Crystal record: CdMnHf2O6 (Pmc21)

The starting structure is that of CdTiO3 (Pmc21), with the Cd on one of its sites replaced by Mn, and Ti replaced by Hf. With Hf_pv and the usual pseudopotentials for O and N, hafnium's oxides and nitrides have formation energies up to about 0.1 eV per atom more negative than with more precise ones.

VASP relaxed the atoms and the lattice in PBE+U, with PBE PAW potentials (O, Mn_pv, Cd, Hf_pv), a 520 eV cutoff, Gaussian smearing of 0.05 eV, U = 3.9 eV on Mn d and 3×4×4 k-points along the computed cell's own vectors. r2SCAN was run once at that geometry, with no U, from the same starting spins. The spins are collinear and spin–orbit coupling is left out, so no moment has an orbital part. An atom's moment is the part within a sphere round it, so the atoms' moments needn't add up to the cell's. In a test, such moments on V to Ni lay typically 0.2 to 0.4 μB from measured ordered moments. In a test, a search of spin orders like the one below ended with antiparallel spins for three in four known antiferromagnets, and with parallel ones for seven in eight ferromagnets.

Computing times, on virtual CPUs of a shared Intel Xeon server
Method | k-points | Work | Runs | Total CPU time
PBE+U (VASP) | 3×4×4 | 1 cell of 20 atoms, relaxed | 5 | 62 min
r2SCAN (VASP) | 3×4×4 | 1 cell of 20 atoms, fixed geometry | 1 | 25 min
A total includes any relaxation, mostly from another method's geometry, and further runs for band edges, spin states, other properties or references, whose cells and meshes can differ.

The PBE+U formation energy is against the pure elements, each relaxed by the same method but with no U on Mn. It includes the fitted corrections of Wang et al. (2021) that the Materials Project uses: −0.687 eV for each O and −1.668 eV for each Mn. In a test on known compounds, such values lay typically 0.05 eV per atom from measured enthalpies, and over 0.18 in one case of ten. It doesn't show whether the crystal is stable against other compounds.

The crystal is orthorhombic (Pmc21). Its 20-atom cell in POSCAR format:
CdMnHf2O6
1.0
7.9822 0 0
0 5.4821 0
0 0 5.6517
O Mn Cd Hf
12 2 2 4
Direct
0.818 0.0651 0.8366
0.182 0.9349 0.3366
0.818 0.9349 0.3366
0.182 0.0651 0.8366
0.6984 0.4338 0.4597
0.3016 0.5662 0.9597
0.6984 0.5662 0.9597
0.3016 0.4338 0.4597
0.5 0.1471 0.1004
0.5 0.8529 0.6004
0 0.372 0.2062
0 0.628 0.7062
0 0.7537 0.1056
0 0.2463 0.6056
0.5 0.26 0.6916
0.5 0.74 0.1916
0.2454 0.7512 0.6469
0.7546 0.2488 0.1469
0.2454 0.2488 0.1469
0.7546 0.7512 0.6469

Spin moments in μB, in the same order of atoms:
PBE+U: 0.00 0.00 0.00 0.00 −0.01 0.01 0.01 −0.01 0.00 0.00 0.01 −0.01 4.62 −4.62 0.00 0.00 0.00 0.00 0.00 0.00
r2SCAN: −0.01 0.01 0.01 −0.01 −0.02 0.02 0.02 −0.02 0.00 0.00 0.01 −0.01 4.54 −4.54 0.00 0.00 0.00 0.00 0.00 0.00

Property | Method and value
Net spin moment of the 20-atom cell | PBE+U gives 0.00 μB, r2SCAN gives 0.00 μB
Formation energy | PBE+U gives −3.058 eV/atom
Volume | PBE+U gives 12.37 Å³ per atom

In PBE+U the state given has antiparallel spins that cancel, and a gap at the computed k-points. Its spins started with sizes of 5 μB on Mn. The crystal was first relaxed from a start with parallel spins, and one other pattern of signs was then tried at that geometry. That lay 5 meV per atom of Mn below the first state, so it was relaxed in its turn and is the one given. The first had parallel spins, with a net moment of 10.00 μB for this cell. So small a difference leaves the true order open. The relaxation kept the symmetry of the atoms and their starting spins. Any distortions of under 0.02 Å were then averaged out.